Relaxed structures: BaSrZrNbO6

Biaxial strain was applied to BaSrZrNbO6 in the (100) plane. Positive strain is tensile. The atoms and the rest of the lattice relaxed, so that the only stress is the imposed one.

BaSrZrNbO6 (P4mm), -2.4% biaxial strain in the (100) plane, relaxed in PBE (VASP):
{"group": "Pmm2", "cell": {"a": 4.049, "b": 4.211, "c": 8.113}, "sites": [["Ba", "1a", 0, 0, 0.4704], ["Nb", "1d", 0.5, 0.5, 0.2201], ["O", "1b", 0, 0.5, 0.2187], ["O", "1b", 0, 0.5, 0.7332], ["O", "1c", 0.5, 0, 0.2165], ["O", "1c", 0.5, 0, 0.7328], ["O", "1d", 0.5, 0.5, 0.4685], ["O", "1d", 0.5, 0.5, 0.9792], ["Sr", "1a", 0, 0, 0.9742], ["Zr", "1d", 0.5, 0.5, 0.7264]]}

BaSrZrNbO6 (P4mm), -1.2% biaxial strain in the (100) plane, relaxed in PBE (VASP):
{"group": "Pmm2", "cell": {"a": 4.099, "b": 4.178, "c": 8.213}, "sites": [["Ba", "1a", 0, 0, 0.4704], ["Nb", "1d", 0.5, 0.5, 0.22], ["O", "1b", 0, 0.5, 0.2183], ["O", "1b", 0, 0.5, 0.7327], ["O", "1c", 0.5, 0, 0.2172], ["O", "1c", 0.5, 0, 0.7327], ["O", "1d", 0.5, 0.5, 0.4684], ["O", "1d", 0.5, 0.5, 0.9794], ["Sr", "1a", 0, 0, 0.9741], ["Zr", "1d", 0.5, 0.5, 0.7268]]}

BaSrZrNbO6 (P4mm), +1.2% biaxial strain in the (100) plane, relaxed in PBE (VASP):
{"group": "Pmm2", "cell": {"a": 4.121, "b": 4.198, "c": 8.412}, "sites": [["Ba", "1a", 0, 0, 0.5303], ["Nb", "1d", 0.5, 0.5, 0.7804], ["O", "1b", 0, 0.5, 0.2673], ["O", "1b", 0, 0.5, 0.7816], ["O", "1c", 0.5, 0, 0.267], ["O", "1c", 0.5, 0, 0.7825], ["O", "1d", 0.5, 0.5, 0.0202], ["O", "1d", 0.5, 0.5, 0.5317], ["Sr", "1a", 0, 0, 0.0263], ["Zr", "1d", 0.5, 0.5, 0.2727]]}

BaSrZrNbO6 (P4mm), +2.4% biaxial strain in the (100) plane, relaxed in PBE (VASP) (doubtful):
{"group": "Pmm2", "cell": {"a": 4.098, "b": 4.248, "c": 8.512}, "sites": [["Ba", "1a", 0, 0, 0.5307], ["Nb", "1d", 0.5, 0.5, 0.7806], ["O", "1b", 0, 0.5, 0.2675], ["O", "1b", 0, 0.5, 0.7813], ["O", "1c", 0.5, 0, 0.2667], ["O", "1c", 0.5, 0, 0.783], ["O", "1d", 0.5, 0.5, 0.0199], ["O", "1d", 0.5, 0.5, 0.532], ["Sr", "1a", 0, 0, 0.026], ["Zr", "1d", 0.5, 0.5, 0.2722]]}

BaSrZrNbO6 (P4mm), +2.4% biaxial strain in the (100) plane, other dimensions held, relaxed in PBE (VASP):
{"group": "Pmm2", "cell": {"a": 4.148, "b": 4.248, "c": 8.512}, "sites": [["Ba", "1a", 0, 0, 0.5308], ["Nb", "1d", 0.5, 0.5, 0.7805], ["O", "1b", 0, 0.5, 0.2678], ["O", "1b", 0, 0.5, 0.7816], ["O", "1c", 0.5, 0, 0.267], ["O", "1c", 0.5, 0, 0.7827], ["O", "1d", 0.5, 0.5, 0.0198], ["O", "1d", 0.5, 0.5, 0.5322], ["Sr", "1a", 0, 0, 0.0256], ["Zr", "1d", 0.5, 0.5, 0.2721]]}
